Relaxed structures: W3MoSi8

Films of W3MoSi8 with (010) faces were cut to different thicknesses. Each has the bulk's composition, and bare surfaces. Indices refer to the conventional cell of the ordered crystal (Immm). On the tetragonal axes of the simpler crystal in which Mo and W aren't told apart, (010) is of the type {001}. The in-plane lattice was held at the bulk's, and all atoms relaxed.

The (010) surface of W3MoSi8 (Immm), 3.9 Å film, relaxed in PBEsol (Quantum ESPRESSO):
12
Lattice="9.0505 0 0 0 4.5251 0 0 0 15.592" pbc="T T F"
Si 2.262 0 6.568
Si 6.788 0 6.568
Si 0 2.263 6.561
Si 4.525 2.263 6.574
W 0 0 7.796
Mo 4.525 0 7.796
W 2.263 2.263 7.796
W 6.787 2.263 7.796
Si 2.262 0 9.024
Si 6.788 0 9.024
Si 0 2.263 9.031
Si 4.525 2.263 9.018

The (010) surface of W3MoSi8 (Immm), 7.8 Å film, relaxed in PBEsol (Quantum ESPRESSO):
24
Lattice="9.0505 0 0 0 4.5251 0 0 0 19.5023" pbc="T T F"
Si 2.27 0 6.589
Si 6.78 0 6.589
Si 0 2.263 6.586
Si 4.525 2.263 6.601
W 0 0 7.835
Mo 4.525 0 7.84
W 2.264 2.263 7.825
W 6.786 2.263 7.825
Si 2.266 0 9.119
Si 6.785 0 9.119
Si 0 2.263 9.121
Si 4.525 2.263 9.122
Si 0 0 10.38
Si 4.525 0 10.381
Si 2.26 2.263 10.383
Si 6.791 2.263 10.383
W 2.261 0 11.678
W 6.789 0 11.678
Mo 0 2.263 11.662
W 4.525 2.263 11.668
Si 0 0 12.902
Si 4.525 0 12.916
Si 2.255 2.263 12.913
Si 6.796 2.263 12.913

The (010) surface of W3MoSi8 (Immm), 11.7 Å film, relaxed in PBEsol (Quantum ESPRESSO):
36
Lattice="9.0505 0 0 0 4.5251 0 0 0 23.4125" pbc="T T F"
Si 2.269 0 6.581
Si 6.781 0 6.581
Si 0 2.263 6.58
Si 4.525 2.263 6.591
W 0 0 7.829
Mo 4.525 0 7.83
W 2.264 2.263 7.819
W 6.787 2.263 7.819
Si 2.266 0 9.098
Si 6.784 0 9.098
Si 0 2.263 9.102
Si 4.525 2.263 9.1
Si 0 0 10.397
Si 4.525 0 10.395
Si 2.258 2.263 10.397
Si 6.793 2.263 10.397
W 2.262 0 11.706
W 6.788 0 11.706
Mo 0 2.263 11.706
W 4.525 2.263 11.706
Si 0 0 13.015
Si 4.525 0 13.018
Si 2.258 2.263 13.015
Si 6.793 2.263 13.015
Si 2.266 0 14.314
Si 6.784 0 14.314
Si 0 2.263 14.31
Si 4.525 2.263 14.313
W 0 0 15.584
Mo 4.525 0 15.583
W 2.264 2.263 15.593
W 6.787 2.263 15.593
Si 2.269 0 16.832
Si 6.781 0 16.832
Si 0 2.263 16.832
Si 4.525 2.263 16.821
